Relaxed structures: YInGa4N6

In YInGa4N6, every In atom was replaced by Al or Sc. Each began in the structure of YInGa4N6, and the atoms and the lattice relaxed within its symmetry.

YAlGa4N6 (Cm), relaxed in PBEsol (VASP):
{"group": "Cm", "cell": {"a": 5.678, "b": 9.826, "c": 5.206, "beta": 90.17}, "sites": [["Al", "2a", 0.18, 0.5, 0.0053], ["Ga", "4b", 0.1606, 0.1731, 0.0065], ["Ga", "4b", 0.3314, 0.3344, 0.5093], ["N", "2a", 0.2086, 0.5, 0.6463], ["N", "2a", 0.3433, 0, 0.0782], ["N", "4b", 0.1446, 0.1876, 0.6356], ["N", "4b", 0.3304, 0.3372, 0.1324], ["Y", "2a", 0.3341, 0, 0.5264]]}
